Relaxed structures: Zr2CN

Films of Zr2CN with (010) faces were cut to different thicknesses. Each has the bulk's composition, and bare surfaces. Indices refer to the conventional cell of the ordered crystal (C2/m). On the cubic axes of the simpler crystal in which C and N aren't told apart, (010) is of the type {110}. The in-plane lattice was held at the bulk's, and all atoms relaxed.

The (010) surface of Zr2CN (C2/m), 4.9 Å film, relaxed in PBE (VASP):
24
Lattice="5.6979 0 0 -1.8958 10.7525 0 0 0 16.2939" pbc="T T F"
C 2.851 4.008 6.513
C 0.951 6.744 6.513
Zr 2.849 0 6.628
N 4.753 1.321 6.61
Zr 0.864 2.676 6.626
Zr -0.948 5.376 6.627
Zr 2.938 8.076 6.626
N -0.951 9.432 6.61
Zr 0 0 8.147
C 1.881 1.342 8.147
Zr 3.764 2.692 8.147
N -0.015 4.032 8.147
Zr 1.901 5.376 8.147
N 3.817 6.72 8.147
Zr 0.038 8.06 8.147
C 1.921 9.411 8.147
Zr 2.849 0 9.666
N 4.753 1.321 9.684
Zr 0.864 2.676 9.668
Zr -0.948 5.376 9.667
Zr 2.938 8.076 9.668
N -0.951 9.432 9.684
C 2.851 4.008 9.78
C 0.951 6.744 9.78

The (010) surface of Zr2CN (C2/m), 6.6 Å film, relaxed in PBE (VASP):
32
Lattice="5.6979 0 0 -1.8958 10.7525 0 0 0 17.9408" pbc="T T F"
C 2.85 3.978 6.534
C 0.952 6.775 6.534
Zr -0.948 5.376 6.631
Zr 2.849 0 6.673
N 4.755 1.287 6.659
Zr 0.911 2.674 6.661
Zr 2.891 8.078 6.661
N -0.953 9.466 6.659
Zr 3.796 2.689 8.047
N 0.01 4.019 8.046
Zr 1.901 5.376 8.001
N 3.792 6.734 8.046
Zr 0.006 8.063 8.047
Zr 0 0 8.105
C 1.901 1.336 8.09
C 1.901 9.417 8.09
Zr -0.948 5.376 9.836
Zr 2.849 0 9.94
N 4.74 1.358 9.895
Zr 0.954 2.687 9.894
C 2.849 4.041 9.85
C 0.953 6.712 9.85
Zr 2.848 8.066 9.894
N -0.938 9.395 9.895
Zr 0 0 11.31
Zr 3.838 2.702 11.28
N -0.005 4.089 11.282
Zr 1.901 5.376 11.268
N 3.807 6.663 11.282
Zr -0.036 8.051 11.28
C 1.9 1.399 11.407
C 1.902 9.354 11.407

The (010) surface of Zr2CN (C2/m), 8.2 Å film, relaxed in PBE (VASP):
40
Lattice="5.6979 0 0 -1.8958 10.7525 0 0 0 19.5877" pbc="T T F"
C 2.849 3.99 6.534
C 0.953 6.762 6.534
Zr -0.948 5.376 6.65
Zr 2.849 0 6.651
N 4.743 1.298 6.668
Zr 0.925 2.707 6.65
Zr 2.877 8.045 6.65
N -0.941 9.455 6.668
Zr 0 0 8.089
C 1.892 1.349 8.085
Zr 3.783 2.698 8.095
N -0.002 4.035 8.081
Zr 1.901 5.376 8.087
N 3.804 6.717 8.081
Zr 0.019 8.054 8.095
C 1.91 9.404 8.085
Zr 2.849 0 9.794
N 4.749 1.339 9.794
Zr 0.944 2.695 9.794
C 2.852 4.036 9.794
Zr -0.948 5.376 9.794
C 0.95 6.717 9.794
Zr 2.858 8.058 9.794
N -0.947 9.413 9.794
Zr 0 0 11.499
C 1.892 1.349 11.502
Zr 3.783 2.698 11.493
N -0.002 4.035 11.507
Zr 1.901 5.376 11.501
N 3.804 6.717 11.507
Zr 0.019 8.054 11.493
C 1.91 9.404 11.502
Zr 2.849 0 12.937
N 4.743 1.298 12.92
Zr 0.925 2.707 12.938
Zr -0.948 5.376 12.938
Zr 2.877 8.045 12.938
N -0.941 9.455 12.92
C 2.849 3.99 13.054
C 0.953 6.762 13.054
